Computed properties of Sc3Ni3LiZn2Al3 (Imm2)

This crystal was derived from ScCuZnAl (F-43m) by replacing Cu by Ni, then replacing 33.3% of the Zn by Li in an ordered pattern.

How was it computed?
r2SCAN: meta-GGA DFT, gave the structure
HSE06: hybrid DFT, relaxed for itself
PET-OMat-S: machine-learned potential, relaxed for itself

Computing times, on virtual CPUs of a shared Intel Xeon server
Method | k-points | One run
r2SCAN | 8×8×8 | 2.5 min on 2 CPUs
r2SCAN+rVV10 | 8×8×8 | 2.4 min on 2 CPUs
HSE06 | 8×8×8 | 2.2 min on 16 CPUs
PET-OMat-S | n/a | under 1 s on 1 CPU
One run is the wall time to compute the 12-atom cell from scratch, at fixed geometry with those k-points, plus any analysis of its bands, orbitals and charges, which differs between methods.

The properties listed below are for a state with no moment on Ni. HSE06 tends to make a metal's bands too wide and its moments too large, so a GGA is often nearer to measurement. The density of states is a broadened average over interpolated bands, and can be 20% or more from the value at the Fermi level itself.

What does the calculation predict?
Method | Formation energy (eV/atom) | Volume per atom (Å³) | Bulk modulus (GPa) | Density of states within 0.4 eV of E_F (states/eV per atom)
r2SCAN | −0.499 | 14.55 | 110 | 0.48
HSE06 | −0.500 | 14.71 | n/a | 0.39
PET-OMat-S | −0.483 | 14.84 | 101 | n/a

It has no band gap in r2SCAN, and the states at the Fermi level are mainly Sc d and Ni d. It has none in HSE06 either.

What is known of its stability?
At 0 K, PBEsol in a DFT program finds no imaginary vibration at the zone centre. Its r2SCAN energy of mixing from ScNiZnAl and ScNiLiAl in the F-43m structure is −8 meV/atom.

Where are the atoms?
The crystal is orthorhombic (Imm2). Its primitive cell in POSCAR format:
Sc3Ni3LiZn2Al3
1.0
0 -3.0636 3.0636
-6.1817 0 0
-3.0908 -3.0774 -6.1409
Al Sc Ni Li Zn
3 3 3 1 2
Direct
0.6663 0.833 0.3327
0.0003 0.499 0.0006
0.3333 0.1704 0.6667
0.996 0.0001 0.9921
0.3333 0.6738 0.6667
0.6706 0.3255 0.3413
0.5021 0.7452 0.0042
0.8333 0.4183 0.6667
0.1645 0.0828 0.3291
0.8333 0.913 0.6667
0.1648 0.5881 0.3297
0.5018 0.251 0.0037